Relaxed structures: TiNbO4

In TiNbO4, a fraction x of the Nb atoms was replaced by Ta. Every composition used one cell of 12 atoms with 2 of these sites, and the atoms and the lattice relaxed.

TiTaO4 (Cmmm), spin-polarized, relaxed in PBE (VASP):
{"group": "Cmmm", "cell": {"a": 6.678, "b": 6.814, "c": 3.022}, "sites": [["O", "4h", 0.1989, 0, 0.5], ["O", "4i", 0, 0.3004, 0], ["Ta", "2c", 0, 0.5, 0.5], ["Ti", "2a", 0, 0, 0]]}
